Crystal record: HfZnNi (I4mm)

HfZnNi was built from HfPdNi (I4mm) by replacing Pd by Zn.

The geometry is from r2SCAN (our DFT code, 500 eV cutoff) under symmetry constraints. Values from PBEsol (our DFT code) follow a separate relaxation.

Computing times, on virtual CPUs of a shared AMD EPYC server
Method | k-points | One run
r2SCAN (our DFT code) | 12×12×12 | 56 s on 1 CPU
PBEsol (our DFT code) | 12×12×12 | 34 s on 1 CPU
r2SCAN+rVV10 (our DFT code) | 12×12×12 | 29 s on 1 CPU
HSE06 (our DFT code) | 10×10×10 | 48 s on 4 CPUs
One run is the wall time to compute the 3-atom cell from scratch, at fixed geometry with those k-points, plus any analysis of its bands, orbitals and charges, which differs between methods.

The properties listed below are for a state with no moment on Ni. The plasma energy is the unscreened one, from the bands' slopes on the Fermi surface, which was sampled on a fine grid of its own, and not on the k-mesh. It is not the plasmon's energy, which is shifted by transitions between bands. Among metals that have been measured, Drude fits to optical data mostly come within 10% of such values for simple and noble metals. They are up to about 40% lower for transition metals and their compounds, and lower still for strongly correlated ones. The mean over directions is a root mean square. Spin-orbit coupling can matter with Hf: in tests on metals with 5d elements, it lowered the plasma energy by 5% typically and 17% at most. The product ρλ of resistivity and mean free path follows from the Fermi surface alone, which was sampled on a fine grid of its own, and not on the k-mesh. It assumes one mean free path λ for all electrons, and gives neither ρ nor λ by itself. The smaller it is, the less resistivity a thin film's or wire's surfaces add. As a guide to real films it is rough: among metals that have been measured, fits to resistivity against thickness match it for some, and are larger for most, at times tenfold. The mean over directions is a harmonic one. Spin-orbit coupling can matter with Hf: in tests on W and Pt, it raised ρλ by 10 to 25%.

The crystal is tetragonal (I4mm). Its primitive cell in extended XYZ format, in Å:
3
Lattice="0 -3.2362 0 -3.2362 0 0 1.6181 -1.6181 -4.3022" pbc="T T T"
Ni -1.618 -1.618 -1.457
Zn 0 -3.236 -2.682
Hf -1.618 -1.618 -4.279

At 0 K, PBEsol finds an imaginary vibration in a supercell of 192 atoms, which may only come from too few k-points, though PBEsol in the program Quantum ESPRESSO finds no imaginary vibration at the zone centre.

Method | Formation energy (eV/atom) | Volume per atom (Å³) | Drude plasma energy (mean over directions), in eV | Resistivity times mean free path, ρλ (mean over directions), in 10⁻¹⁶ Ω m²
r2SCAN | −0.268 | 15.02 | 2.58 | 21.0
PBEsol | −0.290 | 14.77 | 2.93 | 17.9

It has no band gap in r2SCAN, and the states at the Fermi level are mainly Hf d and Ni d. It has none in HSE06 either. Local-orbital PBEsol in the program SIESTA has no result, as it relaxes the crystal to another structure.